Relaxed structures: Al2TaNbS8

Biaxial strain was applied to Al2TaNbS8 in the (001) plane. Positive strain is tensile. Indices refer to the conventional cell of the ordered crystal (C2). On the tetragonal axes of the simpler crystal in which Ta and Nb aren't told apart, (001) is of the type {110}. The atoms and the rest of the lattice relaxed, so that the only stress is the imposed one.

Al2TaNbS8 (C2), relaxed in PBEsol (VASP):
{"group": "C2", "cell": {"a": 7.706, "b": 9.938, "c": 7.708, "beta": 90.0}, "sites": [["Al", "4c", 0.2498, 0.25, 0.25], ["Nb", "2b", 0, 0.5, 0.5], ["S", "4c", 0.0037, 0.3744, 0.2528], ["S", "4c", 0.0039, 0.8744, 0.7528], ["S", "4c", 0.2472, 0.1255, 0.0038], ["S", "4c", 0.2473, 0.6256, 0.5039], ["Ta", "2a", 0, 0, 0]]}

Al2TaNbS8 (C2), -3% biaxial strain in the (001) plane, relaxed in PBEsol (VASP):
{"group": "C2", "cell": {"a": 7.475, "b": 9.638, "c": 7.909, "beta": 90.41}, "sites": [["Al", "4c", 0.2497, 0.2478, 0.25], ["Nb", "2b", 0, 0.4973, 0.5], ["S", "4c", 0.0029, 0.8751, 0.2465], ["S", "4c", 0.0031, 0.3752, 0.7468], ["S", "4c", 0.2465, 0.6272, 0.9957], ["S", "4c", 0.2466, 0.1273, 0.4956], ["Ta", "2a", 0, 0.9974, 0]]}

Al2TaNbS8 (C2), -1.5% biaxial strain in the (001) plane, relaxed in PBEsol (VASP):
{"group": "C2", "cell": {"a": 7.591, "b": 9.787, "c": 7.799, "beta": 90.18}, "sites": [["Al", "4c", 0.2498, 0.249, 0.25], ["Nb", "2b", 0, 0.499, 0.5], ["S", "4c", 0.0001, 0.3746, 0.253], ["S", "4c", 0.0003, 0.8746, 0.7532], ["S", "4c", 0.2494, 0.6263, 0.9962], ["S", "4c", 0.2495, 0.1265, 0.4961], ["Ta", "2a", 0, 0.9989, 0]]}

Al2TaNbS8 (C2), +1.5% biaxial strain in the (001) plane, relaxed in PBEsol (VASP):
{"group": "C2", "cell": {"a": 7.823, "b": 10.086, "c": 7.637, "beta": 90.15}, "sites": [["Al", "4c", 0.2498, 0.7492, 0.75], ["Nb", "2b", 0, 0.4993, 0.5], ["S", "4c", 0.0076, 0.6255, 0.7473], ["S", "4c", 0.0077, 0.1255, 0.2473], ["S", "4c", 0.2436, 0.8753, 0.9956], ["S", "4c", 0.2436, 0.3751, 0.4955], ["Ta", "2a", 0, 0.9994, 0]]}

Al2TaNbS8 (C2), +3% biaxial strain in the (001) plane, relaxed in PBEsol (VASP):
{"group": "C2", "cell": {"a": 7.938, "b": 10.235, "c": 7.577, "beta": 90.31}, "sites": [["Al", "4c", 0.2499, 0.7485, 0.7501], ["Nb", "2b", 0, 0.4988, 0.5], ["S", "4c", 0.0117, 0.1253, 0.2474], ["S", "4c", 0.0118, 0.6253, 0.7474], ["S", "4c", 0.2398, 0.8761, 0.9947], ["S", "4c", 0.2398, 0.3758, 0.4945], ["Ta", "2a", 0, 0.999, 0]]}

Al2TaNbS8 (C2), +3% biaxial strain in the (001) plane, other dimensions held, relaxed in PBEsol (VASP):
{"group": "C2", "cell": {"a": 7.938, "b": 10.235, "c": 7.708, "beta": 90.0}, "sites": [["Al", "4c", 0.2499, 0.251, 0.2499], ["Nb", "2b", 0, 0.5006, 0.5], ["S", "4c", 0.0124, 0.8751, 0.7559], ["S", "4c", 0.0125, 0.375, 0.2558], ["S", "4c", 0.239, 0.6243, 0.5089], ["S", "4c", 0.2391, 0.124, 0.0086], ["Ta", "2a", 0, 0.0005, 0]]}
